Relaxed structures: FeCu4S4

In FeCu4S4, one Fe atom in 4 was replaced by Mn, Co or Sn. All runs used one cell of 36 atoms, in which the atoms and the lattice relaxed.

Mn substituting for Fe in FeCu4S4 (I-42m), 1 in 4, spin-polarized, relaxed in r2SCAN:
{"group": "I-4m2", "cell": {"a": 7.549, "c": 21.078}, "sites": [["Cu", "4e", 0, 0, 0.1276], ["Cu", "4e", 0, 0, 0.3729], ["Cu", "4f", 0, 0.5, 0.1233], ["Cu", "4f", 0, 0.5, 0.6229], ["Cu", "8g", 0.249, 0.249, 0.5], ["Cu", "8h", 0.2498, 0.2502, 0.75], ["Fe", "2b", 0, 0, 0.5], ["Fe", "2c", 0, 0.5, 0.25], ["Fe", "2d", 0, 0.5, 0.75], ["Mn", "2a", 0, 0, 0], ["S", "8i", 0, 0.2466, 0.5628], ["S", "8i", 0, 0.2491, 0.0633], ["S", "8i", 0, 0.2533, 0.3126], ["S", "8i", 0, 0.2537, 0.8127]]}

Mn substituting for Fe in FeCu4S4 (I-42m), 1 in 4, spin-polarized, relaxed in PBEsol:
{"group": "I-4m2", "cell": {"a": 7.445, "c": 20.842}, "sites": [["Cu", "4e", 0, 0, 0.1268], ["Cu", "4e", 0, 0, 0.3739], ["Cu", "4f", 0, 0.5, 0.1237], ["Cu", "4f", 0, 0.5, 0.6239], ["Cu", "8g", 0.2487, 0.2487, 0.5], ["Cu", "8h", 0.2499, 0.2501, 0.25], ["Fe", "2b", 0, 0, 0.5], ["Fe", "2c", 0, 0.5, 0.25], ["Fe", "2d", 0, 0.5, 0.75], ["Mn", "2a", 0, 0, 0], ["S", "8i", 0, 0.248, 0.0626], ["S", "8i", 0, 0.2482, 0.5629], ["S", "8i", 0, 0.2519, 0.8127], ["S", "8i", 0, 0.2522, 0.313]]}

Co substituting for Fe in FeCu4S4 (I-42m), 1 in 4, spin-polarized, relaxed in r2SCAN:
{"group": "I-4m2", "cell": {"a": 7.527, "c": 21.089}, "sites": [["Co", "2a", 0, 0, 0], ["Cu", "4e", 0, 0, 0.1248], ["Cu", "4e", 0, 0, 0.3734], ["Cu", "4f", 0, 0.5, 0.1231], ["Cu", "4f", 0, 0.5, 0.6234], ["Cu", "8g", 0.2476, 0.2476, 0], ["Cu", "8h", 0.2499, 0.2501, 0.25], ["Fe", "2b", 0, 0, 0.5], ["Fe", "2c", 0, 0.5, 0.25], ["Fe", "2d", 0, 0.5, 0.75], ["S", "8i", 0, 0.2476, 0.5626], ["S", "8i", 0, 0.2478, 0.0623], ["S", "8i", 0, 0.2519, 0.8128], ["S", "8i", 0, 0.2525, 0.3129]]}

Co substituting for Fe in FeCu4S4 (I-42m), 1 in 4, spin-polarized, relaxed in PBEsol:
{"group": "I-4m2", "cell": {"a": 7.418, "c": 20.902}, "sites": [["Co", "2a", 0, 0, 0], ["Cu", "4e", 0, 0, 0.1249], ["Cu", "4e", 0, 0, 0.3743], ["Cu", "4f", 0, 0.5, 0.124], ["Cu", "4f", 0, 0.5, 0.6243], ["Cu", "8g", 0.248, 0.248, 0], ["Cu", "8h", 0.25, 0.25, 0.75], ["Fe", "2b", 0, 0, 0.5], ["Fe", "2c", 0, 0.5, 0.25], ["Fe", "2d", 0, 0.5, 0.75], ["S", "8i", 0, 0.2492, 0.5626], ["S", "8i", 0, 0.2492, 0.0627], ["S", "8i", 0, 0.2507, 0.8128], ["S", "8i", 0, 0.2512, 0.3129]]}

Sn substituting for Fe in FeCu4S4 (I-42m), 1 in 4, spin-polarized, relaxed in r2SCAN:
{"group": "I-4m2", "cell": {"a": 7.587, "c": 21.41}, "sites": [["Cu", "4e", 0, 0, 0.1323], ["Cu", "4e", 0, 0, 0.3741], ["Cu", "4f", 0, 0.5, 0.1309], ["Cu", "4f", 0, 0.5, 0.6232], ["Cu", "8g", 0.2444, 0.2444, 0.5], ["Cu", "8h", 0.2491, 0.2509, 0.75], ["Fe", "2b", 0, 0, 0.5], ["Fe", "2c", 0, 0.5, 0.25], ["Fe", "2d", 0, 0.5, 0.75], ["S", "8i", 0, 0.2464, 0.563], ["S", "8i", 0, 0.249, 0.3107], ["S", "8i", 0, 0.2562, 0.8124], ["S", "8i", 0, 0.2602, 0.0677], ["Sn", "2a", 0, 0, 0]]}

Sn substituting for Fe in FeCu4S4 (I-42m), 1 in 4, spin-polarized, relaxed in PBEsol:
{"group": "I-4m2", "cell": {"a": 7.484, "c": 21.252}, "sites": [["Cu", "4e", 0, 0, 0.1298], ["Cu", "4e", 0, 0, 0.3749], ["Cu", "4f", 0, 0.5, 0.1327], ["Cu", "4f", 0, 0.5, 0.6241], ["Cu", "8g", 0.2448, 0.2448, 0.5], ["Cu", "8h", 0.2488, 0.2512, 0.75], ["Fe", "2b", 0, 0, 0.5], ["Fe", "2c", 0, 0.5, 0.25], ["Fe", "2d", 0, 0.5, 0.75], ["S", "8i", 0, 0.2465, 0.3103], ["S", "8i", 0, 0.2476, 0.563], ["S", "8i", 0, 0.2545, 0.8126], ["S", "8i", 0, 0.2663, 0.068], ["Sn", "2a", 0, 0, 0]]}
